Relaxed structures: CaSi2

The amount of Al in CaSi2 was varied, by putting it in place of one Si atom (site 1 of 2) in cells of 24 and 6 atoms. In each cell the atoms and the lattice relaxed.

CaSi2 (R-3m), relaxed in r2SCAN+D4 (VASP):
{"group": "R-3m", "cell": {"a": 3.859, "c": 30.218}, "sites": [["Ca", "6c", 0, 0, 0.08], ["Si", "6c", 0, 0, 0.1824], ["Si", "6c", 0, 0, 0.3466]]}

Al substituting for Si (site 1 of 2) in CaSi2 (R-3m), 6.25% Al, relaxed in PBEsol (VASP):
{"group": "R3m", "cell": {"a": 7.772, "c": 29.717}, "sites": [["Al", "3a", 0, 0, 0.6544], ["Ca", "3a", 0, 0, 0.0792], ["Ca", "3a", 0, 0, 0.9207], ["Ca", "9b", 0.0004, 0.5002, 0.0789], ["Ca", "9b", 0.0049, 0.5025, 0.9205], ["Si", "3a", 0, 0, 0.1822], ["Si", "3a", 0, 0, 0.3458], ["Si", "3a", 0, 0, 0.8171], ["Si", "9b", 0.0024, 0.5012, 0.6543], ["Si", "9b", 0.1667, 0.3335, 0.516], ["Si", "9b", 0.1669, 0.3339, 0.1506], ["Si", "9b", 0.1688, 0.3376, 0.6799]]}

Al substituting for Si (site 1 of 2) in CaSi2 (R-3m), 6.25% Al, relaxed in LDA (SIESTA):
{"group": "R3m", "cell": {"a": 7.725, "c": 29.209}, "sites": [["Al", "3a", 0, 0, 0.3462], ["Ca", "3a", 0, 0, 0.079], ["Ca", "3a", 0, 0, 0.9211], ["Ca", "9b", 0.1669, 0.3337, 0.2546], ["Ca", "9b", 0.1693, 0.3387, 0.4126], ["Si", "3a", 0, 0, 0.1832], ["Si", "3a", 0, 0, 0.6539], ["Si", "3a", 0, 0, 0.8174], ["Si", "9b", 0, 0.5, 0.8169], ["Si", "9b", 0.0006, 0.5003, 0.1832], ["Si", "9b", 0.0036, 0.5018, 0.6532], ["Si", "9b", 0.1678, 0.3357, 0.6793]]}

Al substituting for Si (site 1 of 2) in CaSi2 (R-3m), 25% Al, relaxed in PBEsol (VASP):
6
Lattice="-3.9918 0 0 1.9959 -3.457 0 0 -2.3047 9.8016" pbc="T T T"
Si -1.996 -1.152 0.294
Ca -1.996 -3.457 2.289
Si 0 -2.305 4.406
Si -1.996 -3.457 5.366
Ca 0 -2.305 7.47
Al 0 -4.609 9.581

Al substituting for Si (site 1 of 2) in CaSi2 (R-3m), 25% Al, relaxed in r2SCAN+D4 (VASP):
6
Lattice="-4 0 0 2 -3.4641 0 0 -2.3094 9.9097" pbc="T T T"
Si -2 -1.155 0.267
Ca -2 -3.464 2.321
Si 0 -2.309 4.463
Si -2 -3.464 5.416
Ca 0 -2.309 7.549
Al 0 -4.619 9.712

Al substituting for Si (site 1 of 2) in CaSi2 (R-3m), 25% Al, relaxed in LDA (SIESTA):
6
Lattice="-3.9654 0 0 1.9827 -3.4341 0 0 -2.2894 9.6176" pbc="T T T"
Si -1.983 -1.145 0.298
Ca -1.983 -3.434 2.236
Si 0 -2.289 4.315
Si -1.983 -3.434 5.278
Ca 0 -2.289 7.342
Al 0 -4.579 9.384
